Relaxed structures: MoGeSi

Superlattices of MoGeSi and WGeSi were built with (001) interfaces. Each has n planes of Mo and then n of W, and n was varied. Each stands free: its atoms and lattice relaxed, so the two kinds of layer share one in-plane lattice. The two pure crystals are given unstrained, in the same structure.

MoWGe2Si2 (P4mm), 1 + 1 superlattice, relaxed in PBE (GPAW):
{"group": "P4mm", "cell": {"a": 3.282, "c": 8.082}, "sites": [["Ge", "1a", 0, 0, 0.6662], ["Ge", "1b", 0.5, 0.5, 0.1642], ["Mo", "1a", 0, 0, 0.9964], ["Si", "1a", 0, 0, 0.338], ["Si", "1b", 0.5, 0.5, 0.8389], ["W", "1b", 0.5, 0.5, 0.4963]]}

MoWGe2Si2 (P4mm), 2 + 2 superlattice, relaxed in PBE (GPAW):
{"group": "P4mm", "cell": {"a": 3.283, "c": 16.165}, "sites": [["Ge", "1a", 0, 0, 0.3327], ["Ge", "1a", 0, 0, 0.8324], ["Ge", "1b", 0.5, 0.5, 0.0819], ["Ge", "1b", 0.5, 0.5, 0.5832], ["Mo", "1a", 0, 0, 0.9982], ["Mo", "1b", 0.5, 0.5, 0.7482], ["Si", "1a", 0, 0, 0.1689], ["Si", "1a", 0, 0, 0.6697], ["Si", "1b", 0.5, 0.5, 0.4192], ["Si", "1b", 0.5, 0.5, 0.9193], ["W", "1a", 0, 0, 0.4981], ["W", "1b", 0.5, 0.5, 0.2482]]}
